Relaxed structures: Mo3Cu4Al4

In Mo3Cu4Al4, one Cu atom in 12 (site 4 of 4) was replaced by Co, Ag or Au. All runs used one cell of 33 atoms, in which the atoms and the lattice relaxed.

Mo3Cu4Al4 (Cm), relaxed in r2SCAN+rVV10:
{"group": "Cm", "cell": {"a": 9.05, "b": 3.616, "c": 9.668, "beta": 106.48}, "sites": [["Al", "2a", 0.0227, 0.5, 0.806], ["Al", "2a", 0.1863, 0, 0.2802], ["Al", "2a", 0.2403, 0.5, 0.0917], ["Al", "2a", 0.2765, 0, 0.9067], ["Cu", "2a", 0.1551, 0.5, 0.456], ["Cu", "2a", 0.2998, 0.5, 0.7213], ["Cu", "2a", 0.343, 0, 0.5481], ["Cu", "2a", 0.4702, 0, 0.1922], ["Mo", "2a", 0.0093, 0, 0.9977], ["Mo", "2a", 0.0699, 0, 0.6211], ["Mo", "2a", 0.4268, 0.5, 0.3792]]}

Mo3Cu4Al4 (Cm), relaxed in HSE06:
{"group": "Cm", "cell": {"a": 9.126, "b": 3.648, "c": 9.711, "beta": 107.16}, "sites": [["Al", "2a", 0.0215, 0.5, 0.8059], ["Al", "2a", 0.1867, 0, 0.2803], ["Al", "2a", 0.24, 0.5, 0.0896], ["Al", "2a", 0.2796, 0, 0.9096], ["Cu", "2a", 0.1547, 0.5, 0.4565], ["Cu", "2a", 0.2975, 0.5, 0.723], ["Cu", "2a", 0.3424, 0, 0.5467], ["Cu", "2a", 0.471, 0, 0.1917], ["Mo", "2a", 0.0123, 0, 0.9973], ["Mo", "2a", 0.0653, 0, 0.6171], ["Mo", "2a", 0.429, 0.5, 0.3824]]}

Co substituting for Cu (site 4 of 4) in Mo3Cu4Al4 (Cm), 1 in 12, relaxed in r2SCAN:
33
Lattice="-4.5067 -5.4373 0.197 4.5067 -5.4373 -0.197 -2.286 0 9.4095" pbc="T T T"
Al 1.948 -5.437 0.773
Al -2.55 -7.255 0.966
Al -2.55 -3.62 0.966
Cu -0.755 -9.026 1.82
Cu -0.659 -5.437 1.812
Cu -0.755 -1.849 1.82
Al 1.069 -7.242 2.563
Al 1.069 -3.633 2.563
Al -3.517 -5.437 2.762
Mo 3.011 -5.437 3.389
Mo -1.564 -7.148 3.618
Mo -1.564 -3.726 3.618
Cu 0.323 -9.001 4.22
Cu 0.408 -5.437 4.226
Cu 0.323 -1.874 4.22
Cu -2.623 -9.072 5.218
Co -2.753 -5.437 5.193
Cu -2.623 -1.802 5.218
Mo -0.82 -7.191 5.817
Mo -0.82 -3.684 5.817
Mo -5.178 -5.437 6.025
Cu 1.096 -5.437 6.665
Cu -3.441 -7.29 6.872
Cu -3.441 -3.585 6.872
Al -1.721 -5.437 7.548
Al -1.608 -9.058 7.577
Al -1.608 -1.816 7.577
Al 0.416 -7.227 8.413
Al 0.416 -3.647 8.413
Al -4.094 -5.437 8.64
Mo -2.197 -7.253 9.388
Mo -2.197 -3.622 9.388
Mo -6.696 -5.437 9.595

Co substituting for Cu (site 4 of 4) in Mo3Cu4Al4 (Cm), 1 in 12, relaxed in PBEsol:
33
Lattice="-4.4889 -5.4091 0.1991 4.4889 -5.4091 -0.1991 -2.2819 0 9.3985" pbc="T T T"
Al 1.944 -5.409 0.774
Al -2.534 -7.208 0.972
Al -2.534 -3.61 0.972
Cu -0.758 -8.982 1.819
Cu -0.633 -5.409 1.815
Cu -0.758 -1.836 1.819
Al 1.052 -7.217 2.562
Al 1.052 -3.601 2.562
Al -3.52 -5.409 2.77
Mo 2.982 -5.409 3.385
Mo -1.563 -7.111 3.609
Mo -1.563 -3.707 3.609
Cu 0.314 -8.959 4.218
Cu 0.397 -5.409 4.22
Cu 0.314 -1.859 4.218
Cu -2.617 -9.024 5.214
Co -2.722 -5.409 5.194
Cu -2.617 -1.795 5.214
Mo -0.816 -7.154 5.809
Mo -0.816 -3.664 5.809
Mo -5.161 -5.409 6.01
Cu 1.09 -5.409 6.653
Cu -3.425 -7.248 6.859
Cu -3.425 -3.57 6.859
Al -1.71 -5.409 7.54
Al -1.609 -9.014 7.559
Al -1.609 -1.805 7.559
Al 0.41 -7.194 8.4
Al 0.41 -3.624 8.4
Al -4.08 -5.409 8.624
Mo -2.191 -7.218 9.379
Mo -2.191 -3.601 9.379
Mo -6.675 -5.409 9.587

Co substituting for Cu (site 4 of 4) in Mo3Cu4Al4 (Cm), 1 in 12, relaxed in r2SCAN+rVV10:
33
Lattice="-4.4963 -5.4227 0.1928 4.4963 -5.4227 -0.1928 -2.2728 0 9.3869" pbc="T T T"
Al 1.944 -5.423 0.775
Al -2.544 -7.234 0.964
Al -2.544 -3.611 0.964
Cu -0.752 -9.003 1.816
Cu -0.658 -5.423 1.809
Cu -0.752 -1.843 1.816
Al 1.066 -7.223 2.559
Al 1.066 -3.622 2.559
Al -3.507 -5.423 2.755
Mo 3.002 -5.423 3.383
Mo -1.559 -7.133 3.606
Mo -1.559 -3.712 3.606
Cu 0.326 -8.979 4.211
Cu 0.406 -5.423 4.218
Cu 0.326 -1.867 4.211
Cu -2.613 -9.049 5.205
Co -2.737 -5.423 5.18
Cu -2.613 -1.797 5.205
Mo -0.808 -7.177 5.805
Mo -0.808 -3.668 5.805
Mo -5.159 -5.423 6.01
Cu 1.099 -5.423 6.648
Cu -3.423 -7.269 6.851
Cu -3.423 -3.576 6.851
Al -1.704 -5.423 7.529
Al -1.597 -9.035 7.559
Al -1.597 -1.81 7.559
Al 0.42 -7.208 8.393
Al 0.42 -3.637 8.393
Al -4.078 -5.423 8.614
Mo -2.186 -7.233 9.366
Mo -2.186 -3.612 9.366
Mo -6.676 -5.423 9.568

Co substituting for Cu (site 4 of 4) in Mo3Cu4Al4 (Cm), 1 in 12, relaxed in HSE06:
33
Lattice="-4.5171 -5.4572 0.2257 4.5171 -5.4572 -0.2257 -2.3492 0 9.4512" pbc="T T T"
Al 1.971 -5.457 0.751
Al -2.554 -7.315 0.961
Al -2.554 -3.6 0.961
Cu -0.711 -9.024 1.836
Cu -0.759 -5.457 1.803
Cu -0.711 -1.891 1.836
Al 1.072 -7.196 2.563
Al 1.072 -3.719 2.563
Al -3.524 -5.457 2.759
Mo 3.08 -5.457 3.386
Mo -1.614 -7.152 3.687
Mo -1.614 -3.763 3.687
Cu 0.285 -8.978 4.233
Cu 0.391 -5.457 4.239
Cu 0.285 -1.936 4.233
Cu -2.645 -9.14 5.246
Co -2.897 -5.457 5.194
Cu -2.645 -1.775 5.246
Mo -0.911 -7.191 5.816
Mo -0.911 -3.723 5.816
Mo -5.195 -5.457 6.07
Cu 1.037 -5.457 6.701
Cu -3.509 -7.349 6.919
Cu -3.509 -3.565 6.919
Al -1.664 -9.09 7.614
Al -1.816 -5.457 7.568
Al -1.664 -1.824 7.614
Al 0.381 -7.239 8.45
Al 0.381 -3.675 8.45
Al -4.145 -5.457 8.727
Mo -2.233 -7.272 9.417
Mo -2.233 -3.642 9.417
Mo -6.736 -5.457 9.668

Ag substituting for Cu (site 4 of 4) in Mo3Cu4Al4 (Cm), 1 in 12, relaxed in r2SCAN:
33
Lattice="-4.5426 -5.5044 0.1974 4.5426 -5.5044 -0.1974 -2.3061 0 9.3914" pbc="T T T"
Al 1.98 -5.504 0.767
Al -2.58 -7.356 0.96
Al -2.58 -3.653 0.96
Cu -0.662 -9.197 1.797
Cu -0.817 -5.504 1.835
Cu -0.662 -1.812 1.797
Al 1.037 -7.292 2.557
Al 1.037 -3.717 2.557
Al -3.467 -5.504 2.697
Mo 3.015 -5.504 3.395
Mo -1.525 -7.44 3.563
Mo -1.525 -3.568 3.563
Cu 0.351 -9.154 4.187
Cu 0.303 -5.504 4.237
Cu 0.351 -1.854 4.187
Cu -2.706 -9.186 5.209
Ag -2.664 -5.504 5.21
Cu -2.706 -1.823 5.209
Mo -0.774 -7.411 5.81
Mo -0.774 -3.598 5.81
Mo -5.375 -5.504 6.011
Cu 1.027 -5.504 6.655
Cu -3.492 -7.365 6.893
Cu -3.492 -3.644 6.893
Al -1.657 -9.179 7.569
Al -1.575 -5.504 7.6
Al -1.657 -1.829 7.569
Al 0.422 -7.342 8.42
Al 0.422 -3.667 8.42
Al -4.11 -5.504 8.612
Mo -2.217 -7.335 9.376
Mo -2.217 -3.674 9.376
Mo -6.761 -5.504 9.541

Ag substituting for Cu (site 4 of 4) in Mo3Cu4Al4 (Cm), 1 in 12, relaxed in PBEsol:
33
Lattice="-4.5207 -5.478 0.1969 4.5207 -5.478 -0.1969 -2.2946 0 9.3758" pbc="T T T"
Al 1.977 -5.478 0.769
Al -2.564 -7.325 0.966
Al -2.564 -3.631 0.966
Cu -0.647 -9.155 1.793
Cu -0.831 -5.478 1.837
Cu -0.647 -1.801 1.793
Al 1.014 -7.248 2.557
Al 1.014 -3.708 2.557
Al -3.455 -5.478 2.7
Mo 2.995 -5.478 3.383
Mo -1.526 -7.421 3.556
Mo -1.526 -3.535 3.556
Cu 0.349 -9.115 4.183
Cu 0.279 -5.478 4.235
Cu 0.349 -1.841 4.183
Cu -2.697 -9.15 5.204
Ag -2.633 -5.478 5.193
Cu -2.697 -1.806 5.204
Mo -0.765 -7.387 5.803
Mo -0.765 -3.569 5.803
Mo -5.337 -5.478 5.999
Cu 1.025 -5.478 6.64
Cu -3.459 -7.325 6.875
Cu -3.459 -3.631 6.875
Al -1.651 -9.14 7.553
Al -1.569 -5.478 7.577
Al -1.651 -1.816 7.553
Al 0.421 -7.308 8.402
Al 0.421 -3.648 8.402
Al -4.088 -5.478 8.598
Mo -2.205 -7.298 9.361
Mo -2.205 -3.657 9.361
Mo -6.727 -5.478 9.527

Ag substituting for Cu (site 4 of 4) in Mo3Cu4Al4 (Cm), 1 in 12, relaxed in r2SCAN+rVV10:
33
Lattice="-4.5296 -5.4874 0.1937 4.5296 -5.4874 -0.1937 -2.2928 0 9.3679" pbc="T T T"
Al 1.974 -5.487 0.768
Al -2.572 -7.333 0.958
Al -2.572 -3.641 0.958
Cu -0.662 -9.168 1.793
Cu -0.811 -5.487 1.832
Cu -0.662 -1.806 1.793
Al 1.034 -7.27 2.552
Al 1.034 -3.705 2.552
Al -3.457 -5.487 2.69
Mo 3.006 -5.487 3.386
Mo -1.521 -7.416 3.551
Mo -1.521 -3.558 3.551
Cu 0.352 -9.126 4.178
Cu 0.304 -5.487 4.229
Cu 0.352 -1.849 4.178
Cu -2.694 -9.158 5.196
Ag -2.651 -5.487 5.196
Cu -2.694 -1.816 5.196
Mo -0.764 -7.387 5.8
Mo -0.764 -3.587 5.8
Mo -5.35 -5.487 5.995
Cu 1.032 -5.487 6.638
Cu -3.473 -7.342 6.871
Cu -3.473 -3.633 6.871
Al -1.645 -9.152 7.55
Al -1.564 -5.487 7.58
Al -1.645 -1.823 7.55
Al 0.426 -7.319 8.397
Al 0.426 -3.656 8.397
Al -4.094 -5.487 8.586
Mo -2.207 -7.312 9.353
Mo -2.207 -3.663 9.353
Mo -6.738 -5.487 9.516

Ag substituting for Cu (site 4 of 4) in Mo3Cu4Al4 (Cm), 1 in 12, relaxed in HSE06:
33
Lattice="-4.5722 -5.5244 0.2203 4.5722 -5.5244 -0.2203 -2.3679 0 9.4024" pbc="T T T"
Al 1.989 -5.524 0.743
Al -2.595 -7.379 0.954
Al -2.595 -3.67 0.954
Cu -0.683 -9.223 1.797
Cu -0.802 -5.524 1.831
Cu -0.683 -1.826 1.797
Al 1.036 -7.322 2.553
Al 1.036 -3.726 2.553
Al -3.51 -5.524 2.714
Mo 3.03 -5.524 3.402
Mo -1.543 -7.445 3.607
Mo -1.543 -3.603 3.607
Cu 0.317 -9.182 4.191
Cu 0.299 -5.524 4.236
Cu 0.317 -1.866 4.191
Cu -2.744 -9.215 5.209
Ag -2.736 -5.524 5.222
Cu -2.744 -1.834 5.209
Mo -0.837 -7.421 5.779
Mo -0.837 -3.627 5.779
Mo -5.466 -5.524 6.003
Cu 0.991 -5.524 6.666
Cu -3.575 -7.395 6.921
Cu -3.575 -3.654 6.921
Al -1.712 -9.209 7.573
Al -1.647 -5.524 7.609
Al -1.712 -1.84 7.573
Al 0.405 -7.366 8.44
Al 0.405 -3.683 8.44
Al -4.158 -5.524 8.652
Mo -2.248 -7.363 9.382
Mo -2.248 -3.686 9.382
Mo -6.826 -5.524 9.574

Au substituting for Cu (site 4 of 4) in Mo3Cu4Al4 (Cm), 1 in 12, relaxed in r2SCAN:
33
Lattice="-4.5393 -5.5114 0.1878 4.5393 -5.5114 -0.1878 -2.2844 0 9.3851" pbc="T T T"
Al 1.977 -5.511 0.767
Al -2.579 -7.373 0.958
Al -2.579 -3.65 0.958
Cu -0.655 -9.209 1.793
Cu -0.818 -5.511 1.833
Cu -0.655 -1.814 1.793
Al 1.04 -7.292 2.56
Al 1.04 -3.731 2.56
Al -3.455 -5.511 2.686
Mo 3.022 -5.511 3.394
Mo -1.522 -7.458 3.553
Mo -1.522 -3.565 3.553
Cu 0.358 -9.152 4.182
Cu 0.306 -5.511 4.239
Cu 0.358 -1.871 4.182
Cu -2.693 -9.212 5.208
Au -2.637 -5.511 5.195
Cu -2.693 -1.81 5.208
Mo -0.768 -7.426 5.816
Mo -0.768 -3.597 5.816
Mo -5.33 -5.511 5.99
Cu 1.042 -5.511 6.659
Cu -3.473 -7.386 6.89
Cu -3.473 -3.637 6.89
Al -1.631 -9.2 7.566
Al -1.567 -5.511 7.591
Al -1.631 -1.823 7.566
Al 0.437 -7.348 8.413
Al 0.437 -3.675 8.413
Al -4.09 -5.511 8.618
Mo -2.197 -7.345 9.371
Mo -2.197 -3.678 9.371
Mo -6.738 -5.511 9.528

Au substituting for Cu (site 4 of 4) in Mo3Cu4Al4 (Cm), 1 in 12, relaxed in PBEsol:
33
Lattice="-4.5163 -5.4855 0.1888 4.5163 -5.4855 -0.1888 -2.2755 0 9.3741" pbc="T T T"
Al 1.974 -5.486 0.769
Al -2.56 -7.342 0.965
Al -2.56 -3.629 0.965
Cu -0.638 -9.168 1.79
Cu -0.834 -5.486 1.835
Cu -0.638 -1.803 1.79
Al 1.014 -7.248 2.561
Al 1.014 -3.723 2.561
Al -3.445 -5.486 2.69
Mo 2.998 -5.486 3.384
Mo -1.525 -7.441 3.55
Mo -1.525 -3.53 3.55
Cu 0.355 -9.114 4.179
Cu 0.278 -5.486 4.239
Cu 0.355 -1.857 4.179
Cu -2.686 -9.176 5.206
Au -2.608 -5.486 5.181
Cu -2.686 -1.795 5.206
Mo -0.763 -7.402 5.81
Mo -0.763 -3.569 5.81
Mo -5.294 -5.486 5.98
Cu 1.037 -5.486 6.647
Cu -3.441 -7.347 6.875
Cu -3.441 -3.624 6.875
Al -1.628 -9.162 7.553
Al -1.558 -5.486 7.575
Al -1.628 -1.809 7.553
Al 0.433 -7.316 8.399
Al 0.433 -3.655 8.399
Al -4.068 -5.486 8.606
Mo -2.187 -7.31 9.361
Mo -2.187 -3.661 9.361
Mo -6.705 -5.486 9.52

Au substituting for Cu (site 4 of 4) in Mo3Cu4Al4 (Cm), 1 in 12, relaxed in r2SCAN+rVV10:
33
Lattice="-4.5257 -5.4956 0.1841 4.5257 -5.4956 -0.1841 -2.2711 0 9.3626" pbc="T T T"
Al 1.97 -5.496 0.769
Al -2.57 -7.35 0.956
Al -2.57 -3.641 0.956
Cu -0.655 -9.183 1.789
Cu -0.81 -5.496 1.83
Cu -0.655 -1.808 1.789
Al 1.038 -7.274 2.555
Al 1.038 -3.718 2.555
Al -3.445 -5.496 2.679
Mo 3.011 -5.496 3.386
Mo -1.517 -7.434 3.542
Mo -1.517 -3.557 3.542
Cu 0.357 -9.127 4.174
Cu 0.31 -5.496 4.23
Cu 0.357 -1.865 4.174
Cu -2.68 -9.184 5.195
Au -2.625 -5.496 5.181
Cu -2.68 -1.808 5.195
Mo -0.758 -7.402 5.806
Mo -0.758 -3.589 5.806
Mo -5.308 -5.496 5.975
Cu 1.048 -5.496 6.642
Cu -3.455 -7.364 6.87
Cu -3.455 -3.627 6.87
Al -1.62 -9.173 7.548
Al -1.62 -1.818 7.548
Al -1.555 -5.496 7.573
Al 0.44 -7.328 8.393
Al 0.44 -3.664 8.393
Al -4.073 -5.496 8.592
Mo -2.187 -7.324 9.349
Mo -2.187 -3.667 9.349
Mo -6.714 -5.496 9.503

Au substituting for Cu (site 4 of 4) in Mo3Cu4Al4 (Cm), 1 in 12, relaxed in HSE06:
33
Lattice="-4.568 -5.5301 0.2104 4.568 -5.5301 -0.2104 -2.3454 0 9.3937" pbc="T T T"
Al 1.987 -5.53 0.74
Al -2.593 -7.399 0.952
Al -2.593 -3.661 0.952
Cu -0.671 -9.229 1.793
Cu -0.815 -5.53 1.831
Cu -0.671 -1.831 1.793
Al 1.039 -7.308 2.558
Al 1.039 -3.752 2.558
Al -3.493 -5.53 2.698
Mo 3.045 -5.53 3.398
Mo -1.543 -7.463 3.599
Mo -1.543 -3.597 3.599
Cu 0.326 -9.175 4.184
Cu 0.302 -5.53 4.239
Cu 0.326 -1.885 4.184
Cu -2.731 -9.241 5.209
Au -2.708 -5.53 5.199
Cu -2.731 -1.819 5.209
Mo -0.833 -7.433 5.786
Mo -0.833 -3.627 5.786
Mo -5.42 -5.53 5.981
Cu 1.009 -5.53 6.669
Cu -3.556 -7.413 6.913
Cu -3.556 -3.647 6.913
Al -1.684 -9.227 7.569
Al -1.646 -5.53 7.596
Al -1.684 -1.834 7.569
Al 0.42 -7.371 8.427
Al 0.42 -3.689 8.427
Al -4.138 -5.53 8.659
Mo -2.227 -7.37 9.375
Mo -2.227 -3.69 9.375
Mo -6.801 -5.53 9.56
